Hexagonal Ca2Cu2BiAs from first principles

This crystal was derived from Ca2Cu2PAs (P-6m2) by replacing P by Bi.

How was it computed?
We optimised the atoms and lattice with plane-wave r2SCAN in our DFT code, keeping the symmetry. For comparison we relaxed it with PBEsol (our DFT code) and the machine-learned potential PET-OMAD-S.

Computing times, on virtual CPUs of a shared Intel Xeon server
Method | k-points | One run
r2SCAN (our DFT code) | 10×10×5 | 2.5 min on 1 CPU
PBEsol (our DFT code) | 10×10×5 | 74 s on 1 CPU
mBEEF (VASP) | 10×10×5 | not given
r2SCAN+D3(BJ) (our DFT code) | 10×10×5 | 97 s on 1 CPU
HSE06 (our DFT code) | 8×8×4 | 3.9 min on 4 CPUs
HISS (our DFT code) | 8×8×4 | 4.9 min on 4 CPUs
PET-OMAD-S | n/a | under 1 s on 1 CPU
One run is the wall time to compute the 6-atom cell from scratch, at fixed geometry with those k-points, plus any analysis of its bands, orbitals and charges, which differs between methods.

The density of states is a broadened average over interpolated bands, and can be 20% or more from the value at the Fermi level itself.

Where are the atoms?
The crystal is hexagonal (P-6m2). Its primitive cell in JSON:
{"lattice_angstrom": [[3.7876, 0.0, -2.1868], [-3.7876, 0.0, -2.1868], [0.0, 8.1175, 0.0]], "species": ["Bi", "Ca", "Ca", "Cu", "Cu", "As"], "fractional": [[0.6667, 0.3333, 0.0], [0.0, 0.0, 0.2635], [0.0, 0.0, 0.7365], [0.3333, 0.6667, 0.0], [0.6667, 0.3333, 0.5], [0.3333, 0.6667, 0.5]]}

What does the calculation predict?
Property | r2SCAN | PBEsol | PET-OMAD-S
Formation energy (eV/atom) | −0.710 | −0.607 | −0.614
Volume per atom (Å³) | 22.41 | 21.74 | 21.82
Bulk modulus (GPa) | n/a | 58 | 55
Density of states at E_F (states/eV per atom) | 0.14 | 0.18 | n/a
Shear modulus (GPa) | n/a | 34 | 34
Debye temperature from elasticity (K) | n/a | 277 | 275

It has no band gap in r2SCAN.

What is known of its stability?
At 0 K, r2SCAN finds no imaginary vibration at the zone centre, though PBEsol finds it unstable, with imaginary vibration at the zone centre (down to 27i cm⁻¹).